Computed properties of Sc2TaV5Ru8 (I4/mmm)

Sc2TaV5Ru8 was built from ScV3Ru4 (P4/mmm) by replacing 16.7% of the V by Ta in an ordered pattern.

How was it computed?
Structure relaxed by r2SCAN in our DFT code. Also run on that structure: the hybrid HSE06 (our DFT code). Relaxed separately: PBEsol (our DFT code).

Computing times, on virtual CPUs of a shared AMD EPYC server
Method | k-points | One run
r2SCAN (our DFT code) | 6×6×6 | 99 s on 1 CPU
r2SCAN (VASP) | 6×6×6 | not given
PBEsol (our DFT code) | 6×6×6 | 64 s on 1 CPU
HSE06 (our DFT code) | 6×6×6 | 1.9 min on 12 CPUs
One run is the wall time to compute the 16-atom cell from scratch, at fixed geometry with those k-points, plus any analysis of its bands, orbitals and charges, which differs between methods.

HSE06 tends to make a metal's bands too wide and its moments too large, so a GGA is often nearer to measurement. The density of states is a broadened average over interpolated bands, and can be 20% or more from the value at the Fermi level itself.

Where are the atoms?
data_Sc2TaV5Ru8
_symmetry_space_group_name_H-M 'I4/mmm'
_symmetry_Int_Tables_number 139
_cell_length_a 6.107
_cell_length_b 6.107
_cell_length_c 12.246
_cell_angle_alpha 90
_cell_angle_beta 90
_cell_angle_gamma 90
loop_
_atom_site_label
_atom_site_fract_x
_atom_site_fract_y
_atom_site_fract_z
Sc1 0 0 0.2512
Ta1 0 0 0
V1 0 0 0.5
V2 0 0.5 0.25
V3 0 0.5 0
Ru1 0.2524 0.2524 0.1227

What does the calculation predict?
Formation energy (eV/atom): r2SCAN gives −0.404, PBEsol gives −0.330
Volume per atom (Å³): r2SCAN gives 14.27, PBEsol gives 14.02
Bulk modulus (GPa): PBEsol gives 241
Density of states within 0.4 eV of E_F (states/eV per atom): r2SCAN gives 1.14, HSE06 gives 0.74, PBEsol gives 1.22
Shear modulus (GPa): PBEsol gives 99
Debye temperature from elasticity (K): PBEsol gives 438

It has no band gap in r2SCAN, and the states at the Fermi level are mainly V d and Ru d. It has none in HSE06 either.

What is known of its stability?
At 0 K, PBEsol finds no imaginary vibration at the zone centre. Its r2SCAN energy of mixing from ScV3Ru4 and ScTa3Ru4 in the P4/mmm structure is +6 meV/atom.